CoPdSe3 (R3c)

CoPdSe3 was derived from CoPdO3 (R-3) by rearranging the Co and Pd atoms into a pattern of space group R3, then replacing O by Se.

r2SCAN: meta-GGA DFT (VASP), gave the structure
PBEsol: plane-wave DFT (VASP), relaxed for itself
PET-OMAD-S: machine-learned potential, relaxed for itself
LAK: meta-GGA DFT (VASP), at the r2SCAN geometry

Computing times, on virtual CPUs of a shared Intel Xeon server
Method | k-points | One run
r2SCAN (VASP) | 6×6×6 | not given
r2SCAN (GPAW) | 6×6×6 | 7.2 min on 8 CPUs
PBEsol (VASP) | 6×6×6 | not given
TM (VASP) | 6×6×6 | not given
LAK (VASP) | 6×6×6 | not given
PET-OMAD-S | n/a | under 1 s on 1 CPU
PBEsol+DMFT (w2dynamics) | 8×8×8 | not given
One run is the wall time to compute the 10-atom cell from scratch, at fixed geometry with those k-points, plus any analysis of its bands, orbitals and charges, which differs between methods. DMFT's k-points and times are for primitive cells, which can have fewer atoms, and one run covers its bands and all the iterations of its loop.

The properties listed below are for a state with no moment on Co. The density of states is a broadened average over interpolated bands, and can be 20% or more from the value at the Fermi level itself.

Property | Method and value
Formation energy (eV/atom) | r2SCAN gives −0.265, PBEsol gives −0.286
Volume per atom (Å³) | r2SCAN gives 18.49, PBEsol gives 17.86, PET-OMAD-S gives 17.76
Bulk modulus (GPa) | PET-OMAD-S gives 112
Density of states at E_F (states/eV per atom) | r2SCAN gives 0.63, PBEsol gives 0.72, LAK gives 0.57

It has no band gap in r2SCAN, and the states at the Fermi level are mainly Co d, Se p and Pd d. The hybrid HSE06 in the program VASP has no result, as it failed a test of convergence. Dynamical mean-field theory (PBEsol+DMFT in w2dynamics; U = 8.1 eV and J = 0.88 eV on Co d; U = 5.2 eV and J = 0.7 eV on Pd d; a static U of 3 eV on Se p) describes the paramagnet at 600 K. Such results depend on U and J, and some true Mott insulators stay metals. The paramagnet is a Fermi liquid. It has a mass enhancement of 1.3 and no large unscreened d moment.

At 0 K, PET-OMAD-S finds no imaginary vibration in a supercell of 80 atoms.

The crystal is trigonal (R3c). Its primitive cell in POSCAR format:
CoPdSe3
1.0
0 3.6099 -5.4614
3.1263 -1.805 -5.4614
-3.1263 -1.805 -5.4614
Se Co Pd
6 2 2
Direct
0.2704 0.5426 0.9345
0.7704 0.4345 0.0426
0.9345 0.2704 0.5426
0.0426 0.7704 0.4345
0.5426 0.9345 0.2704
0.4345 0.0426 0.7704
0.153 0.153 0.153
0.653 0.653 0.653
0.8495 0.8495 0.8495
0.3495 0.3495 0.3495